Relaxed structures: Ba2SrCdTe4

The Sr and Ba atoms of Ba2SrCdTe4 were arranged in different patterns on the sites that they share. All patterns used one cell of 16 atoms with 6 of these sites, and the atoms and the lattice relaxed.

Ba2SrCdTe4 (P2/m), relaxed in HSE06 (VASP):
{"group": "P2/m", "cell": {"a": 8.26, "b": 4.73, "c": 8.304, "beta": 110.2}, "sites": [["Ba", "1a", 0, 0, 0], ["Ba", "1f", 0, 0.5, 0.5], ["Cd", "1e", 0.5, 0.5, 0], ["Sr", "1g", 0.5, 0, 0.5], ["Te", "2m", 0.2846, 0, 0.7759], ["Te", "2n", 0.2657, 0.5, 0.2519]]}

Ba2SrCdTe4 (Cmmm), relaxed in HSE06 (VASP):
{"group": "Cmmm", "cell": {"a": 9.58, "b": 13.929, "c": 4.701}, "sites": [["Ba", "4e", 0.25, 0.25, 0], ["Cd", "2c", 0, 0.5, 0.5], ["Sr", "2d", 0, 0, 0.5], ["Te", "4g", 0.215, 0.5, 0], ["Te", "4j", 0, 0.2355, 0.5]]}

Ba2SrCdTe4 (Cmmm), relaxed in PBEsol (VASP):
{"group": "Cmmm", "cell": {"a": 9.461, "b": 13.662, "c": 4.656}, "sites": [["Ba", "4e", 0.25, 0.25, 0], ["Cd", "2d", 0, 0, 0.5], ["Sr", "2c", 0, 0.5, 0.5], ["Te", "4g", 0.2164, 0, 0], ["Te", "4j", 0, 0.2607, 0.5]]}

Ba2SrCdTe4 (Cmmm), relaxed in r2SCAN (VASP):
{"group": "Cmmm", "cell": {"a": 9.602, "b": 13.927, "c": 4.719}, "sites": [["Ba", "4e", 0.25, 0.25, 0], ["Cd", "2d", 0, 0, 0.5], ["Sr", "2c", 0, 0.5, 0.5], ["Te", "4g", 0.2166, 0, 0], ["Te", "4j", 0, 0.263, 0.5]]}

Ba2SrCdTe4 (Imma), Imma order with 62% unlike pairs, relaxed in PBEsol (VASP):
{"group": "Imma", "cell": {"a": 9.366, "b": 13.416, "c": 9.363}, "sites": [["Ba", "4a", 0, 0, 0], ["Ba", "4c", 0.25, 0.25, 0.25], ["Cd", "4d", 0.25, 0.25, 0.75], ["Sr", "4b", 0, 0, 0.5], ["Te", "4e", 0, 0.25, 0.5306], ["Te", "4e", 0, 0.25, 0.9698], ["Te", "8g", 0.25, 0.008, 0.75]]}

Ba2SrCdTe4 (Imma), Imma order with 62% unlike pairs, relaxed in r2SCAN (VASP):
{"group": "Imma", "cell": {"a": 9.5, "b": 13.627, "c": 9.517}, "sites": [["Ba", "4a", 0, 0, 0], ["Ba", "4c", 0.25, 0.25, 0.25], ["Cd", "4d", 0.25, 0.25, 0.75], ["Sr", "4b", 0, 0, 0.5], ["Te", "4e", 0, 0.25, 0.5293], ["Te", "4e", 0, 0.25, 0.9701], ["Te", "8g", 0.25, 0.0075, 0.75]]}

Ba2SrCdTe4 (Imma), Imma order with 46% unlike pairs, relaxed in HSE06 (VASP):
{"group": "Imma", "cell": {"a": 9.466, "b": 9.471, "c": 13.583}, "sites": [["Ba", "4b", 0, 0, 0.5], ["Ba", "4c", 0.25, 0.25, 0.25], ["Cd", "4d", 0.25, 0.25, 0.75], ["Sr", "4a", 0, 0, 0], ["Te", "8h", 0, 0.0301, 0.7543], ["Te", "8i", 0.2413, 0.25, 0.993]]}

Ba2SrCdTe4 (Imma), Imma order with 46% unlike pairs, relaxed in PBEsol (VASP):
{"group": "Imma", "cell": {"a": 9.349, "b": 9.359, "c": 13.399}, "sites": [["Ba", "4b", 0, 0, 0.5], ["Ba", "4c", 0.25, 0.25, 0.25], ["Cd", "4a", 0, 0, 0], ["Sr", "4d", 0.25, 0.25, 0.75], ["Te", "8h", 0, 0.0087, 0.758], ["Te", "8i", 0.2199, 0.25, 0.9956]]}

Ba2SrCdTe4 (Imma), Imma order with 46% unlike pairs, relaxed in r2SCAN (VASP):
{"group": "Imma", "cell": {"a": 9.494, "b": 9.501, "c": 13.608}, "sites": [["Ba", "4b", 0, 0, 0.5], ["Ba", "4d", 0.25, 0.25, 0.75], ["Cd", "4c", 0.25, 0.25, 0.25], ["Sr", "4a", 0, 0, 0], ["Te", "8h", 0, 0.0294, 0.2456], ["Te", "8i", 0.2411, 0.25, 0.0076]]}
